Monoclinic FeCoMn4 from first principles

This crystal was modelled from FeCoNi4 (P21/m) by replacing Ni by Mn.

Our DFT code relaxed the cell in r2SCAN, with our DFT code's soft PAW datasets, plane waves to 500 eV, Gaussian smearing of 0.1 eV. That geometry also served for the hybrid HSE06 (our DFT code). A copy was also relaxed with the machine-learned potential PET-OMat-S.

Computing times, on virtual CPUs of a shared AMD EPYC server
Method | k-points | One run
r2SCAN (our DFT code) | 8×7×6 | 3.6 min on 2 CPUs
r2SCAN (VASP) | 8×7×6 | not given
r2SCAN (our DFT code, second run) | 8×7×6 | 2 min on 2 CPUs
HSE06 (our DFT code) | 8×7×6 | 2.7 min on 16 CPUs
PET-OMat-S | n/a | under 1 s on 1 CPU
PBEsol+DMFT (w2dynamics) | 8×6×6 | not given
One run is the wall time to compute the 12-atom cell from scratch, at fixed geometry with those k-points, plus any analysis of its bands, orbitals and charges, which differs between methods. DMFT's k-points and times are for primitive cells, which can have fewer atoms, and one run covers its bands and all the iterations of its loop.

r2SCAN tends to overstate a metal's moments. The formation energy's elemental references include antiferromagnetic fcc Mn. HSE06 tends to make a metal's bands too wide and its moments too large, so a GGA is often nearer to measurement. The density of states is a broadened average over interpolated bands, and can be 20% or more from the value at the Fermi level itself. The spins were started parallel, and another order may lie lower.

data_FeCoMn4
_symmetry_space_group_name_H-M 'P21/m'
_symmetry_Int_Tables_number 11
_cell_length_a 4.565
_cell_length_b 5.524
_cell_length_c 6.273
_cell_angle_alpha 90
_cell_angle_beta 92.66
_cell_angle_gamma 90
loop_
_atom_site_label
_atom_site_fract_x
_atom_site_fract_y
_atom_site_fract_z
Fe1 0.1592 0.25 0.3355
Co1 0 0 0
Mn1 0.4931 0.25 0.0006
Mn2 0.1604 0.75 0.3181
Mn3 0.6681 0.0026 0.3305

At 0 K, PET-OMat-S finds no imaginary vibration in a supercell of 48 atoms. In r2SCAN it is unstable against its elements.

Property | Method and value
Formation energy (eV/atom) | PET-OMat-S gives 0.008
Spin moment per atom (μB) | HSE06 gives 3.44
Volume per atom (Å³) | PET-OMat-S gives 11.06
Bulk modulus (GPa) | PET-OMat-S gives 124
Density of states within 0.4 eV of E_F (states/eV per atom) | HSE06 gives 0.36

Dynamical mean-field theory (PBEsol+DMFT in w2dynamics; U = 7.3 eV and J = 0.88 eV on Co d; U = 6.6 eV and J = 0.82 eV on Fe d; U = 6 eV and J = 0.76 eV on Mn d) describes the paramagnet at 600 K. Such results depend on U and J. The paramagnet is a bad metal, in which d electrons of Mn scatter too strongly to form quasiparticles, so it has no mass enhancement. It has unscreened d moments of up to 3.3 μB.